Hexagonal Sc4CdPb from first principles

Sc4CdPb was derived from Sc4ZnPb (P-6m2; itself made from Zr2Al by substitution) by replacing Zn by Cd.

How was it computed?
We optimised the atoms and lattice with plane-wave PBEsol in VASP, keeping the symmetry. For comparison we relaxed it with the machine-learned potential SevenNet-0.

Computing times, on virtual CPUs of a shared server
Method | k-points | One run
PBEsol (VASP) | 9×9×6 | 3.1 min on 1 CPU
SevenNet-0 | n/a | under 1 s on 1 CPU
One run is the wall time to compute the 6-atom cell from scratch, at fixed geometry with those k-points, plus any analysis of its bands, orbitals and charges, which differs between methods.

The density of states is a broadened average over interpolated bands, and can be 20% or more from the value at the Fermi level itself.

Where are the atoms?
The crystal is hexagonal (P-6m2). Its primitive cell in extended XYZ format, in Å:
6
Lattice="5.0106 0 0 -2.5053 4.3393 0 0 0 6.1896" pbc="T T T"
Sc 2.505 1.446 4.631
Sc 2.505 1.446 1.558
Sc 0 0 3.095
Sc 0 2.893 0
Cd 0 2.893 3.095
Pb 0 0 0

What is known of its stability?
At 0 K, SevenNet-0 finds a vibration that is very soft or unstable.

What does the calculation predict?
Property | Method and value
Formation energy (eV/atom) | PBEsol gives −0.320, SevenNet-0 gives −0.314
Volume per atom (Å³) | PBEsol gives 22.43, SevenNet-0 gives 23.63
Bulk modulus (GPa) | SevenNet-0 gives 62
Density of states at E_F (states/eV per atom) | PBEsol gives 1.40

It has no band gap in PBEsol, and the states at the Fermi level are mainly Sc d.